Relaxed structures: TlGaPAs

One point defect at a time was put into TlGaPAs: As-on-Ga antisite; H interstitial. The perfect cell has 28 atoms. Its lattice was held, and the atoms relaxed.

A neutral As-on-Ga antisite in TlGaPAs (R3m), 28-atom cell, relaxed in PBEsol (VASP):
{"group": "R3", "cell": {"a": 10.919, "c": 20.21}, "sites": [["As", "3a", 0, 0, 0.631], ["As", "3a", 0, 0, 0.9972], ["As", "9b", 0.0414, 0.2345, 0.2961], ["As", "9b", 0.1292, 0.7199, 0.6332], ["Ga", "9b", 0.0395, 0.2316, 0.67], ["Ga", "9b", 0.1425, 0.7066, 0.0023], ["P", "3a", 0, 0, 0.1145], ["P", "9b", 0.0468, 0.2352, 0.7861], ["P", "9b", 0.1426, 0.7124, 0.118], ["Tl", "3a", 0, 0, 0.4991], ["Tl", "9b", 0.048, 0.2402, 0.1627], ["Tl", "9b", 0.1417, 0.7149, 0.501]]}

A neutral H interstitial in TlGaPAs (R3m), 28-atom cell, relaxed in PBEsol (VASP):
29
Lattice="-4.127 -4.7655 -6.7367 6.1905 -1.1914 -6.7367 2.0635 -5.9568 6.7367" pbc="T T T"
P 4.202 -4.706 -9.155
P 2.132 -8.247 -9.131
P 0.012 -4.721 -9.136
Ga 2.142 -8.298 -6.791
Ga 0.09 -4.737 -6.805
Ga 4.2 -4.708 -6.811
Ga -4.032 -4.715 -6.69
As 4.204 -9.475 -6.005
As -1.961 -5.916 -6.014
As 2.147 -5.917 -6.03
As 4.202 -2.338 -5.993
Tl -0.058 -9.561 -3.38
Tl 6.186 -5.79 -3.436
Tl 0.144 -2.456 -3.444
Tl 4.169 -9.497 -3.33
Tl 2.089 -5.996 -3.348
Tl -1.988 -5.889 -3.333
Tl 4.177 -2.333 -3.334
P 0.013 -7.16 -2.384
P 4.198 -7.101 -2.434
P 2.159 -3.595 -2.405
H 6.756 -8.026 -1.92
Ga 4.23 -7.095 -0.099
Ga 2.138 -3.519 -0.077
Ga 0.072 -7.11 -0.05
As 2.162 -8.296 0.64
As 0.079 -4.713 0.651
As 4.191 -4.724 0.659
P 1.787 -6.112 4.461
